Relaxed structures: ZrTa5Mo6

Films of ZrTa5Mo6 with (001) faces were cut to different thicknesses. Each has the bulk's composition, and bare surfaces. Indices refer to the conventional cell of the ordered crystal (Immm). On the cubic axes of the simpler crystal in which Zr and Ta aren't told apart, (001) is of the type {110}. The in-plane lattice was held at the bulk's, and all atoms relaxed.

ZrTa5Mo6 (Immm), relaxed in PBEsol:
{"group": "Immm", "cell": {"a": 4.538, "b": 6.428, "c": 13.614}, "sites": [["Mo", "4h", 0, 0.2457, 0.5], ["Mo", "8l", 0, 0.2521, 0.1684], ["Ta", "2d", 0, 0.5, 0], ["Ta", "4i", 0, 0, 0.3333], ["Ta", "4j", 0, 0.5, 0.332], ["Zr", "2a", 0, 0, 0]]}

The (001) surface of ZrTa5Mo6 (Immm), 6.8 Å film, relaxed in r2SCAN:
12
Lattice="4.5698 0 0 0 6.4745 0 0 0 17.5845" pbc="T T F"
Mo 2.285 1.587 6.489
Mo 2.285 4.887 6.489
Ta 0 0 6.573
Ta 0 3.237 6.558
Ta 2.285 0 8.792
Mo 0 1.597 8.792
Zr 2.285 3.237 8.792
Mo 0 4.878 8.792
Ta 0 0 11.012
Ta 0 3.237 11.026
Mo 2.285 1.587 11.095
Mo 2.285 4.887 11.095

The (001) surface of ZrTa5Mo6 (Immm), 6.8 Å film, relaxed in PBEsol:
12
Lattice="4.5378 0 0 0 6.4283 0 0 0 17.5845" pbc="T T F"
Mo 2.269 1.579 6.52
Mo 2.269 4.849 6.52
Ta 0 0 6.579
Ta 0 3.214 6.563
Ta 2.269 0 8.792
Mo 0 1.588 8.792
Zr 2.269 3.214 8.792
Mo 0 4.84 8.792
Ta 0 0 11.005
Ta 0 3.214 11.022
Mo 2.269 1.579 11.065
Mo 2.269 4.849 11.065

The (001) surface of ZrTa5Mo6 (Immm), 13.6 Å film, relaxed in r2SCAN:
24
Lattice="4.5698 0 0 0 6.4745 0 0 0 24.3916" pbc="T T F"
Mo 2.285 1.589 6.479
Mo 2.285 4.886 6.479
Ta 0 0 6.576
Ta 0 3.237 6.568
Ta 2.285 0 8.76
Mo 0 1.594 8.756
Zr 2.285 3.237 8.767
Mo 0 4.881 8.756
Ta 0 0 11.063
Mo 2.285 1.606 11.081
Ta 0 3.237 11.083
Mo 2.285 4.868 11.081
Ta 2.285 0 13.308
Mo 0 1.631 13.31
Ta 2.285 3.237 13.329
Mo 0 4.844 13.31
Zr 0 0 15.625
Mo 2.285 1.644 15.635
Ta 0 3.237 15.632
Mo 2.285 4.831 15.635
Ta 2.285 0 17.824
Ta 2.285 3.237 17.816
Mo 0 1.649 17.913
Mo 0 4.826 17.913

The (001) surface of ZrTa5Mo6 (Immm), 13.6 Å film, relaxed in PBEsol:
24
Lattice="4.5378 0 0 0 6.4283 0 0 0 24.3916" pbc="T T F"
Mo 2.269 1.58 6.526
Mo 2.269 4.848 6.526
Ta 0 0 6.601
Ta 0 3.214 6.597
Ta 2.269 0 8.781
Mo 0 1.585 8.777
Zr 2.269 3.214 8.789
Mo 0 4.844 8.777
Ta 0 0 11.068
Mo 2.269 1.595 11.084
Ta 0 3.214 11.09
Mo 2.269 4.833 11.084
Ta 2.269 0 13.301
Mo 0 1.619 13.307
Ta 2.269 3.214 13.324
Mo 0 4.81 13.307
Zr 0 0 15.602
Mo 2.269 1.629 15.615
Ta 0 3.214 15.611
Mo 2.269 4.799 15.615
Ta 2.269 0 17.795
Ta 2.269 3.214 17.79
Mo 0 1.634 17.865
Mo 0 4.794 17.865

The (001) surface of ZrTa5Mo6 (Immm), 20.4 Å film, relaxed in r2SCAN:
36
Lattice="4.5698 0 0 0 6.4745 0 0 0 31.1987" pbc="T T F"
Ta 0 0 6.549
Mo 2.285 1.589 6.455
Ta 0 3.237 6.54
Mo 2.285 4.885 6.455
Ta 2.285 0 8.734
Mo 0 1.595 8.728
Zr 2.285 3.237 8.741
Mo 0 4.88 8.728
Ta 0 0 11.03
Mo 2.285 1.605 11.057
Ta 0 3.237 11.052
Mo 2.285 4.87 11.057
Ta 2.285 0 13.288
Mo 0 1.633 13.286
Ta 2.285 3.237 13.307
Mo 0 4.841 13.286
Zr 0 0 15.599
Mo 2.285 1.651 15.599
Ta 0 3.237 15.599
Mo 2.285 4.824 15.599
Ta 2.285 0 17.91
Mo 0 1.633 17.913
Ta 2.285 3.237 17.892
Mo 0 4.841 17.913
Mo 2.285 1.605 20.142
Ta 0 3.237 20.147
Mo 2.285 4.87 20.142
Ta 0 0 20.169
Ta 2.285 0 22.465
Mo 0 1.595 22.471
Zr 2.285 3.237 22.458
Mo 0 4.88 22.471
Ta 0 0 24.65
Mo 2.285 1.589 24.743
Ta 0 3.237 24.659
Mo 2.285 4.885 24.743

The (001) surface of ZrTa5Mo6 (Immm), 20.4 Å film, relaxed in PBEsol:
36
Lattice="4.5378 0 0 0 6.4283 0 0 0 31.1987" pbc="T T F"
Mo 2.269 1.582 6.526
Mo 2.269 4.847 6.526
Ta 0 0 6.605
Ta 0 3.214 6.598
Ta 2.269 0 8.781
Mo 0 1.586 8.774
Zr 2.269 3.214 8.788
Mo 0 4.843 8.774
Ta 0 0 11.06
Mo 2.269 1.595 11.084
Ta 0 3.214 11.083
Mo 2.269 4.834 11.084
Ta 2.269 0 13.306
Mo 0 1.62 13.304
Ta 2.269 3.214 13.324
Mo 0 4.808 13.304
Zr 0 0 15.599
Mo 2.269 1.635 15.599
Ta 0 3.214 15.599
Mo 2.269 4.793 15.599
Ta 2.269 0 17.893
Mo 0 1.62 17.894
Ta 2.269 3.214 17.875
Mo 0 4.808 17.894
Ta 0 0 20.139
Mo 2.269 1.595 20.115
Ta 0 3.214 20.116
Mo 2.269 4.834 20.115
Ta 2.269 0 22.418
Mo 0 1.586 22.425
Zr 2.269 3.214 22.411
Mo 0 4.843 22.425
Ta 0 0 24.594
Ta 0 3.214 24.601
Mo 2.269 1.582 24.673
Mo 2.269 4.847 24.673
